Tetragonal Ta4V2FeCo from first principles

This crystal was derived from Ta2VFe (P4/mmm) by making a 2 + 2 superlattice of Fe and Ru (001) planes, then replacing Ru by Co.

Method
We optimised the atoms and lattice with plane-wave PBEsol in VASP, keeping the symmetry. We then ran r2SCAN (GPAW) on the result. For comparison we relaxed it with the machine-learned potential SevenNet-0.

Computing times, on virtual CPUs of a shared Intel Xeon server
Method | k-points | One run
PBEsol (VASP) | 11×11×1 | not given
r2SCAN (GPAW) | 11×11×1 | 69 min on 8 CPUs
SevenNet-0 | n/a | under 1 s on 1 CPU
One run is the wall time to compute the 16-atom cell from scratch, at fixed geometry with those k-points, plus any analysis of its bands, orbitals and charges, which differs between methods.

The density of states is a broadened average over interpolated bands, and can be 20% or more from the value at the Fermi level itself. The spins were started parallel, and another order may lie lower.

Structure
{"space_group": "P4/mmm (No. 123)", "abc_angstrom": [3.077, 3.077, 24.482], "angles": [90, 90, 90], "sites": [["V", "2h", 0.5, 0.5, 0.2492], ["V", "1c", 0.5, 0.5, 0], ["V", "1d", 0.5, 0.5, 0.5], ["Co", "2h", 0.5, 0.5, 0.1246], ["Fe", "2h", 0.5, 0.5, 0.3745], ["Ta", "2g", 0, 0, 0.1857], ["Ta", "2g", 0, 0, 0.063], ["Ta", "2g", 0, 0, 0.313], ["Ta", "2g", 0, 0, 0.4359]]}

Stability
At 0 K, SevenNet-0 finds it unstable, with imaginary vibration in a supercell of 64 atoms (down to 57i cm⁻¹).

Properties
Property | PBEsol | SevenNet-0 | r2SCAN
Formation energy (eV/atom) | −0.127 | −0.174 | n/a
Spin moment per atom (μB) | 0.04 | n/a | 0.12
Volume per atom (Å³) | 14.49 | 14.95 | n/a
Bulk modulus (GPa) | n/a | 240 | n/a
Density of states within 0.4 eV of E_F (states/eV per atom) | 0.90 | n/a | 0.79

It has no band gap in PBEsol. OFR2 in the program VASP has no result, as it failed a test of convergence.